Relaxed structures: Rb5AuI4

Biaxial strain was applied to Rb5AuI4 in the (001) plane. Positive strain is tensile. Indices refer to the conventional cell of the ordered crystal (I4/mmm). The atoms and the rest of the lattice relaxed, so that the only stress is the imposed one.

Rb5AuI4 (I4/mmm), relaxed in optPBE-vdW (VASP):
{"group": "I4/mmm", "cell": {"a": 5.202, "c": 36.718}, "sites": [["Au", "2b", 0, 0, 0.5], ["I", "4e", 0, 0, 0.0995], ["I", "4e", 0, 0, 0.3011], ["Rb", "2a", 0, 0, 0], ["Rb", "4e", 0, 0, 0.2001], ["Rb", "4e", 0, 0, 0.4027]]}

Rb5AuI4 (I4/mmm), relaxed in AM05 (VASP):
{"group": "I4/mmm", "cell": {"a": 5.228, "c": 36.893}, "sites": [["Au", "2b", 0, 0, 0.5], ["I", "4e", 0, 0, 0.0989], ["I", "4e", 0, 0, 0.301], ["Rb", "2a", 0, 0, 0], ["Rb", "4e", 0, 0, 0.1998], ["Rb", "4e", 0, 0, 0.4029]]}

Rb5AuI4 (I4/mmm), +0.5% biaxial strain in the (001) plane, relaxed in r2SCAN (our DFT code):
{"group": "I4/mmm", "cell": {"a": 5.213, "c": 36.557}, "sites": [["Au", "2b", 0, 0, 0.5], ["I", "4e", 0, 0, 0.0991], ["I", "4e", 0, 0, 0.3012], ["Rb", "2a", 0, 0, 0], ["Rb", "4e", 0, 0, 0.1999], ["Rb", "4e", 0, 0, 0.4032]]}

Rb5AuI4 (I4/mmm), +0.5% biaxial strain in the (001) plane, relaxed in PBEsol (our DFT code):
{"group": "I4/mmm", "cell": {"a": 5.14, "c": 36.039}, "sites": [["Au", "2b", 0, 0, 0.5], ["I", "4e", 0, 0, 0.0992], ["I", "4e", 0, 0, 0.3012], ["Rb", "2a", 0, 0, 0], ["Rb", "4e", 0, 0, 0.2], ["Rb", "4e", 0, 0, 0.4031]]}

Rb5AuI4 (I4/mmm), +0.5% biaxial strain in the (001) plane, relaxed in optPBE-vdW (VASP):
{"group": "I4/mmm", "cell": {"a": 5.228, "c": 36.688}, "sites": [["Au", "2b", 0, 0, 0.5], ["I", "4e", 0, 0, 0.0995], ["I", "4e", 0, 0, 0.3011], ["Rb", "2a", 0, 0, 0], ["Rb", "4e", 0, 0, 0.2001], ["Rb", "4e", 0, 0, 0.4026]]}

Rb5AuI4 (I4/mmm), +0.5% biaxial strain in the (001) plane, relaxed in AM05 (VASP):
{"group": "I4/mmm", "cell": {"a": 5.255, "c": 36.841}, "sites": [["Au", "2b", 0, 0, 0.5], ["I", "4e", 0, 0, 0.099], ["I", "4e", 0, 0, 0.301], ["Rb", "2a", 0, 0, 0], ["Rb", "4e", 0, 0, 0.1998], ["Rb", "4e", 0, 0, 0.4029]]}

Rb5AuI4 (I4/mmm), +1% biaxial strain in the (001) plane, relaxed in r2SCAN (our DFT code):
{"group": "I4/mmm", "cell": {"a": 5.239, "c": 36.522}, "sites": [["Au", "2b", 0, 0, 0.5], ["I", "4e", 0, 0, 0.0991], ["I", "4e", 0, 0, 0.3012], ["Rb", "2a", 0, 0, 0], ["Rb", "4e", 0, 0, 0.1999], ["Rb", "4e", 0, 0, 0.4031]]}

Rb5AuI4 (I4/mmm), +1% biaxial strain in the (001) plane, relaxed in PBEsol (our DFT code):
{"group": "I4/mmm", "cell": {"a": 5.166, "c": 36.002}, "sites": [["Au", "2b", 0, 0, 0.5], ["I", "4e", 0, 0, 0.0992], ["I", "4e", 0, 0, 0.3012], ["Rb", "2a", 0, 0, 0], ["Rb", "4e", 0, 0, 0.2], ["Rb", "4e", 0, 0, 0.4031]]}

Rb5AuI4 (I4/mmm), +1% biaxial strain in the (001) plane, relaxed in optPBE-vdW (VASP):
{"group": "I4/mmm", "cell": {"a": 5.255, "c": 36.657}, "sites": [["Au", "2b", 0, 0, 0.5], ["I", "4e", 0, 0, 0.0995], ["I", "4e", 0, 0, 0.301], ["Rb", "2a", 0, 0, 0], ["Rb", "4e", 0, 0, 0.2001], ["Rb", "4e", 0, 0, 0.4026]]}

Rb5AuI4 (I4/mmm), +1% biaxial strain in the (001) plane, relaxed in AM05 (VASP):
{"group": "I4/mmm", "cell": {"a": 5.281, "c": 36.788}, "sites": [["Au", "2b", 0, 0, 0.5], ["I", "4e", 0, 0, 0.099], ["I", "4e", 0, 0, 0.301], ["Rb", "2a", 0, 0, 0], ["Rb", "4e", 0, 0, 0.1998], ["Rb", "4e", 0, 0, 0.4029]]}

Rb5AuI4 (I4/mmm), +1.5% biaxial strain in the (001) plane, relaxed in r2SCAN (our DFT code):
{"group": "I4/mmm", "cell": {"a": 5.265, "c": 36.487}, "sites": [["Au", "2b", 0, 0, 0.5], ["I", "4e", 0, 0, 0.0991], ["I", "4e", 0, 0, 0.3012], ["Rb", "2a", 0, 0, 0], ["Rb", "4e", 0, 0, 0.1999], ["Rb", "4e", 0, 0, 0.4031]]}

Rb5AuI4 (I4/mmm), +1.5% biaxial strain in the (001) plane, relaxed in PBEsol (our DFT code):
{"group": "I4/mmm", "cell": {"a": 5.191, "c": 35.965}, "sites": [["Au", "2b", 0, 0, 0.5], ["I", "4e", 0, 0, 0.0992], ["I", "4e", 0, 0, 0.3012], ["Rb", "2a", 0, 0, 0], ["Rb", "4e", 0, 0, 0.2], ["Rb", "4e", 0, 0, 0.4031]]}

Rb5AuI4 (I4/mmm), +1.5% biaxial strain in the (001) plane, relaxed in optPBE-vdW (VASP):
{"group": "I4/mmm", "cell": {"a": 5.281, "c": 36.627}, "sites": [["Au", "2b", 0, 0, 0.5], ["I", "4e", 0, 0, 0.0995], ["I", "4e", 0, 0, 0.301], ["Rb", "2a", 0, 0, 0], ["Rb", "4e", 0, 0, 0.2001], ["Rb", "4e", 0, 0, 0.4026]]}

Rb5AuI4 (I4/mmm), +1.5% biaxial strain in the (001) plane, relaxed in AM05 (VASP):
{"group": "I4/mmm", "cell": {"a": 5.307, "c": 36.737}, "sites": [["Au", "2b", 0, 0, 0.5], ["I", "4e", 0, 0, 0.099], ["I", "4e", 0, 0, 0.301], ["Rb", "2a", 0, 0, 0], ["Rb", "4e", 0, 0, 0.1998], ["Rb", "4e", 0, 0, 0.4029]]}

Rb5AuI4 (I4/mmm), +1.5% biaxial strain in the (001) plane, other dimensions held, relaxed in r2SCAN (our DFT code):
{"group": "I4/mmm", "cell": {"a": 5.265, "c": 36.591}, "sites": [["Au", "2b", 0, 0, 0.5], ["I", "4e", 0, 0, 0.0991], ["I", "4e", 0, 0, 0.3012], ["Rb", "2a", 0, 0, 0], ["Rb", "4e", 0, 0, 0.1999], ["Rb", "4e", 0, 0, 0.4031]]}

Rb5AuI4 (I4/mmm), +1.5% biaxial strain in the (001) plane, other dimensions held, relaxed in PBEsol (our DFT code):
{"group": "I4/mmm", "cell": {"a": 5.191, "c": 36.076}, "sites": [["Au", "2b", 0, 0, 0.5], ["I", "4e", 0, 0, 0.0992], ["I", "4e", 0, 0, 0.3012], ["Rb", "2a", 0, 0, 0], ["Rb", "4e", 0, 0, 0.1999], ["Rb", "4e", 0, 0, 0.4031]]}

Rb5AuI4 (I4/mmm), +1.5% biaxial strain in the (001) plane, other dimensions held, relaxed in optPBE-vdW (VASP):
{"group": "I4/mmm", "cell": {"a": 5.281, "c": 36.723}, "sites": [["Au", "2b", 0, 0, 0.5], ["I", "4e", 0, 0, 0.0994], ["I", "4e", 0, 0, 0.301], ["Rb", "2a", 0, 0, 0], ["Rb", "4e", 0, 0, 0.2], ["Rb", "4e", 0, 0, 0.4026]]}

Rb5AuI4 (I4/mmm), +1.5% biaxial strain in the (001) plane, other dimensions held, relaxed in AM05 (VASP):
{"group": "I4/mmm", "cell": {"a": 5.307, "c": 36.893}, "sites": [["Au", "2b", 0, 0, 0.5], ["I", "4e", 0, 0, 0.0989], ["I", "4e", 0, 0, 0.301], ["Rb", "2a", 0, 0, 0], ["Rb", "4e", 0, 0, 0.1998], ["Rb", "4e", 0, 0, 0.4028]]}
